Relaxed structures: Rh7Pt

In Rh7Pt, one Pt atom in 4 was replaced by Co, Zn or Ag. All runs used one cell of 32 atoms, in which the atoms and the lattice relaxed.

Rh7Pt (Fm-3m), relaxed in PBEsol:
{"group": "Fm-3m", "cell": {"a": 7.595}, "sites": [["Pt", "4b", 0, 0, 0.5], ["Rh", "4a", 0, 0, 0], ["Rh", "24d", 0, 0.25, 0.25]]}

Rh7Pt (Fm-3m), relaxed in HSEsol:
{"group": "Fm-3m", "cell": {"a": 7.536}, "sites": [["Pt", "4b", 0, 0, 0.5], ["Rh", "4a", 0, 0, 0], ["Rh", "24d", 0, 0.25, 0.25]]}

Rh7Pt (Fm-3m), relaxed in HSE06:
{"group": "Fm-3m", "cell": {"a": 7.595}, "sites": [["Pt", "4b", 0, 0, 0.5], ["Rh", "4a", 0, 0, 0], ["Rh", "24d", 0, 0.25, 0.25]]}

Co substituting for Pt in Rh7Pt (Fm-3m), 1 in 4, spin-polarized, relaxed in r2SCAN:
{"group": "Pm-3m", "cell": {"a": 7.615}, "sites": [["Co", "1b", 0.5, 0.5, 0.5], ["Pt", "3d", 0, 0, 0.5], ["Rh", "1a", 0, 0, 0], ["Rh", "3c", 0, 0.5, 0.5], ["Rh", "12i", 0, 0.2504, 0.2504], ["Rh", "12j", 0.253, 0.253, 0.5]]}

Co substituting for Pt in Rh7Pt (Fm-3m), 1 in 4, spin-polarized, relaxed in PBEsol:
{"group": "Pm-3m", "cell": {"a": 7.571}, "sites": [["Co", "1b", 0.5, 0.5, 0.5], ["Pt", "3d", 0, 0, 0.5], ["Rh", "1a", 0, 0, 0], ["Rh", "3c", 0, 0.5, 0.5], ["Rh", "12i", 0, 0.2504, 0.2504], ["Rh", "12j", 0.2531, 0.2531, 0.5]]}

Co substituting for Pt in Rh7Pt (Fm-3m), 1 in 4, spin-polarized, relaxed in HSEsol:
{"group": "Pm-3m", "cell": {"a": 7.523}, "sites": [["Co", "1b", 0.5, 0.5, 0.5], ["Pt", "3d", 0, 0, 0.5], ["Rh", "1a", 0, 0, 0], ["Rh", "3c", 0, 0.5, 0.5], ["Rh", "12i", 0, 0.2502, 0.2502], ["Rh", "12j", 0.2517, 0.2517, 0.5]]}

Co substituting for Pt in Rh7Pt (Fm-3m), 1 in 4, spin-polarized, relaxed in HSE06:
{"group": "Pm-3m", "cell": {"a": 7.585}, "sites": [["Co", "1b", 0.5, 0.5, 0.5], ["Pt", "3d", 0, 0, 0.5], ["Rh", "1a", 0, 0, 0], ["Rh", "3c", 0, 0.5, 0.5], ["Rh", "12i", 0, 0.2504, 0.2504], ["Rh", "12j", 0.2519, 0.2519, 0.5]]}

Zn substituting for Pt in Rh7Pt (Fm-3m), 1 in 4, relaxed in r2SCAN:
{"group": "Pm-3m", "cell": {"a": 7.626}, "sites": [["Pt", "3d", 0, 0, 0.5], ["Rh", "1a", 0, 0, 0], ["Rh", "3c", 0, 0.5, 0.5], ["Rh", "12i", 0, 0.2501, 0.2501], ["Rh", "12j", 0.2508, 0.2508, 0.5], ["Zn", "1b", 0.5, 0.5, 0.5]]}

Zn substituting for Pt in Rh7Pt (Fm-3m), 1 in 4, relaxed in PBEsol:
{"group": "Pm-3m", "cell": {"a": 7.586}, "sites": [["Pt", "3d", 0, 0, 0.5], ["Rh", "1a", 0, 0, 0], ["Rh", "3c", 0, 0.5, 0.5], ["Rh", "12i", 0, 0.2501, 0.2501], ["Rh", "12j", 0.2506, 0.2506, 0.5], ["Zn", "1b", 0.5, 0.5, 0.5]]}

Zn substituting for Pt in Rh7Pt (Fm-3m), 1 in 4, relaxed in HSEsol:
{"group": "Pm-3m", "cell": {"a": 7.528}, "sites": [["Pt", "3d", 0, 0, 0.5], ["Rh", "1a", 0, 0, 0], ["Rh", "3c", 0, 0.5, 0.5], ["Rh", "12i", 0, 0.25, 0.25], ["Rh", "12j", 0.2504, 0.2504, 0.5], ["Zn", "1b", 0.5, 0.5, 0.5]]}

Zn substituting for Pt in Rh7Pt (Fm-3m), 1 in 4, relaxed in HSE06:
{"group": "Pm-3m", "cell": {"a": 7.587}, "sites": [["Pt", "3d", 0, 0, 0.5], ["Rh", "1a", 0, 0, 0], ["Rh", "3c", 0, 0.5, 0.5], ["Rh", "12i", 0, 0.25, 0.25], ["Rh", "12j", 0.2504, 0.2504, 0.5], ["Zn", "1b", 0.5, 0.5, 0.5]]}

Ag substituting for Pt in Rh7Pt (Fm-3m), 1 in 4, relaxed in r2SCAN:
{"group": "Pm-3m", "cell": {"a": 7.644}, "sites": [["Ag", "1b", 0.5, 0.5, 0.5], ["Pt", "3d", 0, 0, 0.5], ["Rh", "1a", 0, 0, 0], ["Rh", "3c", 0, 0.5, 0.5], ["Rh", "12i", 0, 0.2497, 0.2497], ["Rh", "12j", 0.2474, 0.2474, 0.5]]}

Ag substituting for Pt in Rh7Pt (Fm-3m), 1 in 4, relaxed in PBEsol:
{"group": "Pm-3m", "cell": {"a": 7.603}, "sites": [["Ag", "1b", 0.5, 0.5, 0.5], ["Pt", "3d", 0, 0, 0.5], ["Rh", "1a", 0, 0, 0], ["Rh", "3c", 0, 0.5, 0.5], ["Rh", "12i", 0, 0.2497, 0.2497], ["Rh", "12j", 0.2476, 0.2476, 0.5]]}

Ag substituting for Pt in Rh7Pt (Fm-3m), 1 in 4, relaxed in HSEsol:
{"group": "Pm-3m", "cell": {"a": 7.545}, "sites": [["Ag", "1b", 0.5, 0.5, 0.5], ["Pt", "3d", 0, 0, 0.5], ["Rh", "1a", 0, 0, 0], ["Rh", "3c", 0, 0.5, 0.5], ["Rh", "12i", 0, 0.2497, 0.2497], ["Rh", "12j", 0.2473, 0.2473, 0.5]]}

Ag substituting for Pt in Rh7Pt (Fm-3m), 1 in 4, relaxed in HSE06:
{"group": "Pm-3m", "cell": {"a": 7.605}, "sites": [["Ag", "1b", 0.5, 0.5, 0.5], ["Pt", "3d", 0, 0, 0.5], ["Rh", "1a", 0, 0, 0], ["Rh", "3c", 0, 0.5, 0.5], ["Rh", "12i", 0, 0.2497, 0.2497], ["Rh", "12j", 0.2471, 0.2471, 0.5]]}
